Orthorhombic TaNbMo2 from first principles

The starting structure is that of Ta (Im-3m), with 1/2 of the Ta replaced by Mo and 1/4 of the Ta replaced by Nb in one ordered arrangement.

Method
We optimised the atoms and lattice with plane-wave PBEsol in GPAW, keeping the symmetry. For comparison we relaxed it with the machine-learned potential PET-OMat-S and LAK (VASP).

Computing times, on virtual CPUs of a shared server
Method | k-points | One run
PBEsol (GPAW) | 13×9×9 | 2.9 min on 4 CPUs
LAK (VASP) | 13×9×9 | not given
PET-OMat-S | n/a | under 1 s on 1 CPU
One run is the wall time to compute the 4-atom cell from scratch, at fixed geometry with those k-points, plus any analysis of its bands, orbitals and charges, which differs between methods.

The density of states is a broadened average over interpolated bands, and can be 20% or more from the value at the Fermi level itself. The Fermi velocity is from interpolated bands, which at times puts it 10 to 20% too low.

Structure
The crystal is orthorhombic (Pmmm). Its primitive cell in JSON:
{"lattice_angstrom": [[0.0, 0.0, 3.1961], [4.4571, 0.0, 0.0], [0.0, 4.5779, 0.0]], "species": ["Nb", "Mo", "Mo", "Ta"], "fractional": [[0.0, 0.5, 0.5], [0.0, 0.0, 0.0], [0.5, 0.0, 0.5], [0.5, 0.5, 0.0]]}

Stability
At 0 K, PBEsol finds no imaginary vibration at the zone centre.

Properties
Property | PBEsol | PET-OMat-S | LAK
Formation energy (eV/atom) | −0.094 | −0.076 | −0.084
Volume per atom (Å³) | 16.30 | 16.91 | 17.47
Bulk modulus (GPa) | n/a | 216 | n/a
Density of states at E_F (states/eV per atom) | 0.65 | n/a | 0.73
Shear modulus (GPa) | n/a | 59 | n/a
Debye temperature from elasticity (K) | n/a | 297 | n/a
Highest phonon at Γ (cm⁻¹) | 257 | 246 | n/a
Mean Fermi velocity (10⁵ m/s) | 6.9 | n/a | 6.2

It has no band gap in PBEsol. Local-orbital PBE in the program CP2K disagrees on the shear modulus, giving 75 GPa.